Relaxed structures: PdIn

In PdIn, one In atom in 16 was replaced by As or W. All runs used one cell of 32 atoms, in which the atoms and the lattice relaxed.

PdIn (Pm-3m), relaxed in r2SCAN+SOC:
{"group": "Pm-3m", "cell": {"a": 3.266}, "sites": [["In", "1b", 0.5, 0.5, 0.5], ["Pd", "1a", 0, 0, 0]]}

PdIn (Pm-3m), relaxed in HISS:
{"group": "Pm-3m", "cell": {"a": 3.258}, "sites": [["In", "1b", 0.5, 0.5, 0.5], ["Pd", "1a", 0, 0, 0]]}

As substituting for In in PdIn (Pm-3m), 1 in 16, relaxed in r2SCAN:
{"group": "Fm-3m", "cell": {"a": 13.063}, "sites": [["As", "4b", 0, 0, 0.5], ["In", "4a", 0, 0, 0], ["In", "8c", 0.25, 0.25, 0.25], ["In", "24d", 0, 0.25, 0.25], ["In", "24e", 0, 0, 0.2516], ["Pd", "32f", 0.1246, 0.1246, 0.1246], ["Pd", "32f", 0.1257, 0.1257, 0.3743]]}

As substituting for In in PdIn (Pm-3m), 1 in 16, relaxed in PBEsol:
{"group": "Fm-3m", "cell": {"a": 12.982}, "sites": [["As", "4b", 0, 0, 0.5], ["In", "4a", 0, 0, 0], ["In", "8c", 0.25, 0.25, 0.25], ["In", "24d", 0, 0.25, 0.25], ["In", "24e", 0, 0, 0.2513], ["Pd", "32f", 0.1248, 0.1248, 0.1248], ["Pd", "32f", 0.1249, 0.1249, 0.3751]]}

As substituting for In in PdIn (Pm-3m), 1 in 16, relaxed in r2SCAN+SOC:
{"group": "Fm-3m", "cell": {"a": 13.059}, "sites": [["As", "4b", 0, 0, 0.5], ["In", "4a", 0, 0, 0], ["In", "8c", 0.25, 0.25, 0.25], ["In", "24d", 0, 0.25, 0.25], ["In", "24e", 0, 0, 0.2515], ["Pd", "32f", 0.1246, 0.1246, 0.1246], ["Pd", "32f", 0.1256, 0.1256, 0.3744]]}

As substituting for In in PdIn (Pm-3m), 1 in 16, relaxed in HSE06:
{"group": "Fm-3m", "cell": {"a": 13.071}, "sites": [["As", "4b", 0, 0, 0.5], ["In", "4a", 0, 0, 0], ["In", "8c", 0.25, 0.25, 0.25], ["In", "24d", 0, 0.25, 0.25], ["In", "24e", 0, 0, 0.252], ["Pd", "32f", 0.1246, 0.1246, 0.1246], ["Pd", "32f", 0.1256, 0.1256, 0.3744]]}

W substituting for In in PdIn (Pm-3m), 1 in 16, relaxed in r2SCAN:
{"group": "Fm-3m", "cell": {"a": 13.05}, "sites": [["In", "4a", 0, 0, 0], ["In", "8c", 0.25, 0.25, 0.25], ["In", "24d", 0, 0.25, 0.25], ["In", "24e", 0, 0, 0.2505], ["Pd", "32f", 0.1206, 0.1206, 0.3794], ["Pd", "32f", 0.1249, 0.1249, 0.1249], ["W", "4b", 0, 0, 0.5]]}

W substituting for In in PdIn (Pm-3m), 1 in 16, relaxed in PBEsol:
{"group": "Fm-3m", "cell": {"a": 12.969}, "sites": [["In", "4a", 0, 0, 0], ["In", "8c", 0.25, 0.25, 0.25], ["In", "24d", 0, 0.25, 0.25], ["In", "24e", 0, 0, 0.2509], ["Pd", "32f", 0.1209, 0.1209, 0.3791], ["Pd", "32f", 0.1247, 0.1247, 0.1247], ["W", "4b", 0, 0, 0.5]]}

W substituting for In in PdIn (Pm-3m), 1 in 16, relaxed in r2SCAN+SOC:
{"group": "Fm-3m", "cell": {"a": 13.046}, "sites": [["In", "4a", 0, 0, 0], ["In", "8c", 0.25, 0.25, 0.25], ["In", "24d", 0, 0.25, 0.25], ["In", "24e", 0, 0, 0.2507], ["Pd", "32f", 0.1209, 0.1209, 0.3791], ["Pd", "32f", 0.1249, 0.1249, 0.1249], ["W", "4b", 0, 0, 0.5]]}

W substituting for In in PdIn (Pm-3m), 1 in 16, relaxed in HSE06:
{"group": "Fm-3m", "cell": {"a": 13.056}, "sites": [["In", "4a", 0, 0, 0], ["In", "8c", 0.25, 0.25, 0.25], ["In", "24d", 0, 0.25, 0.25], ["In", "24e", 0, 0, 0.2503], ["Pd", "32f", 0.1204, 0.1204, 0.3796], ["Pd", "32f", 0.1252, 0.1252, 0.1252], ["W", "4b", 0, 0, 0.5]]}

W substituting for In in PdIn (Pm-3m), 1 in 16, relaxed in HISS:
{"group": "Fm-3m", "cell": {"a": 13.012}, "sites": [["In", "4a", 0, 0, 0], ["In", "8c", 0.25, 0.25, 0.25], ["In", "24d", 0, 0.25, 0.25], ["In", "24e", 0, 0, 0.2503], ["Pd", "32f", 0.1209, 0.1209, 0.3791], ["Pd", "32f", 0.1253, 0.1253, 0.1253], ["W", "4b", 0, 0, 0.5]]}
